Monoclinic NaLiSc2Hf4O12 from first principles

NaLiSc2Hf4O12 was derived from NaLiLa2Ti4O12 (P1) by replacing Ti by Hf, then replacing La by Sc.

We optimised the atoms and lattice with plane-wave r2SCAN in VASP, keeping the symmetry. We then ran the hybrid HSE06 (Quantum ESPRESSO) on the result. For comparison we relaxed it with PBEsol (VASP).

Computing times, on virtual CPUs of a shared Intel Xeon server
Method | k-points | One run
r2SCAN (VASP) | 4×4×3 | not given
PBEsol (VASP) | 4×4×3 | not given
MS2 (GPAW) | 4×4×3 | 53 min on 8 CPUs
HSE06 (Quantum ESPRESSO) | 2×2×2 | not given
One run is the wall time to compute the 20-atom cell from scratch, at fixed geometry with those k-points, plus any analysis of its bands, orbitals and charges, which differs between methods.

Method | Band gap (eV) | Formation energy (eV/atom) | Volume per atom (Å³) | Harmonic-mean electron mass (m_e)
r2SCAN | 4.62 | −3.590 | 11.65 | 1.731
HSE06 | 5.80 | n/a | n/a | n/a
PBEsol | 4.05 | −3.357 | 11.56 | 1.617

In r2SCAN the valence edge is mainly O p; the conduction edge is mainly Sc d and Hf d.

At 0 K, the machine-learned potential MACE-MPA-0 finds it unstable, with imaginary vibration in a supercell of 80 atoms (down to 38i cm⁻¹).

Monoclinic, Pm (No. 6), with a = 5.327 Å, b = 7.752 Å, c = 5.643 Å, β = 90.5°
Li 1a (0.008, 0, 0.426)
O 2c (0.211, 0.323, 0.721), 1a (0.145, 0, 0.984), 2c (0.670, 0.182, 0.828), 2c (0.797, 0.176, 0.295), 1b (0.616, 1/2, 0.575), 1a (0.373, 0, 0.436), 2c (0.319, 0.319, 0.191), 1b (0.850, 1/2, 0.040)
Na 1b (0.017, 1/2, 0.448)
Hf 2c (0.999, 0.250, 0.996), 2c (0.502, 0.249, 0.507)
Sc 1b (0.472, 1/2, 0.939), 1a (0.524, 0, 0.074)

Na has 6 O at 2.26 to 2.59 Å; Li has 3 O at 1.92 to 1.94 Å; Hf has 6 O at 2.01 to 2.11 Å.